Crystal record: BaCaPd4Zn4 (Cmmm)

This crystal was built from CaCu2Zn2 (I4/mmm) by replacing Cu by Pd, then replacing 50% of the Ca by Ba in an ordered pattern.

The geometry is from PBEsol (420 eV cutoff) under symmetry constraints. Values from the hybrid HSE06, the machine-learned potential MACE-MPA-0 and r2SCAN follow a separate relaxation.

Computing times, on virtual CPUs of a shared Intel Xeon server
Method | k-points | One run
PBEsol | 6×7×7 | 3 min on 1 CPU
r2SCAN | 6×7×7 | 2.1 min on 1 CPU
HSEsol | 6×7×7 | 2.1 min on 12 CPUs
HSE06 | 6×7×7 | 2.3 min on 12 CPUs
MACE-MPA-0 | n/a | under 1 s on 1 CPU
One run is the wall time to compute the 10-atom cell from scratch, at fixed geometry with those k-points, plus any analysis of its bands, orbitals and charges, which differs between methods.

HSE06 tends to make a metal's bands too wide and its moments too large, so a GGA is often nearer to measurement. The density of states is a broadened average over interpolated bands, and can be 20% or more from the value at the Fermi level itself.

Property | PBEsol | HSE06 | MACE-MPA-0 | r2SCAN
Formation energy (eV/atom) | −0.472 | −0.605 | −0.515 | −0.530
Volume per atom (Å³) | 19.41 | 20.44 | 20.80 | 19.95
Bulk modulus (GPa) | 80 | n/a | 60 | 77
Density of states within 0.4 eV of E_F (states/eV per atom) | 0.38 | 0.29 | n/a | 0.35
Shear modulus (GPa) | 19 | n/a | 16 | 20
Debye temperature from elasticity (K) | 203 | n/a | 188 | 204

It has no band gap in PBEsol. It has none in HSEsol or HSE06 either.

At 0 K, PBEsol finds no imaginary vibration at the zone centre. Its PBEsol energy of mixing from CaPd2Zn2 and BaPd2Zn2 in the I4/mmm structure is +14 meV/atom.

The crystal is orthorhombic (Cmmm). Its primitive cell in extended XYZ format, in Å:
10
Lattice="-4.1889 4.1889 0 -4.1918 -4.1918 0 2.0959 2.0959 5.5268" pbc="T T T"
Ba 0 0 0
Ca -4.19 -0.001 0
Pd 0 0 4.175
Pd -4.19 -0.001 4.208
Pd -2.094 2.094 1.319
Pd -2.096 -2.096 1.352
Zn -4.168 2.072 2.763
Zn -0.021 2.117 2.763
Zn -2.072 4.168 2.763
Zn -2.117 0.021 2.763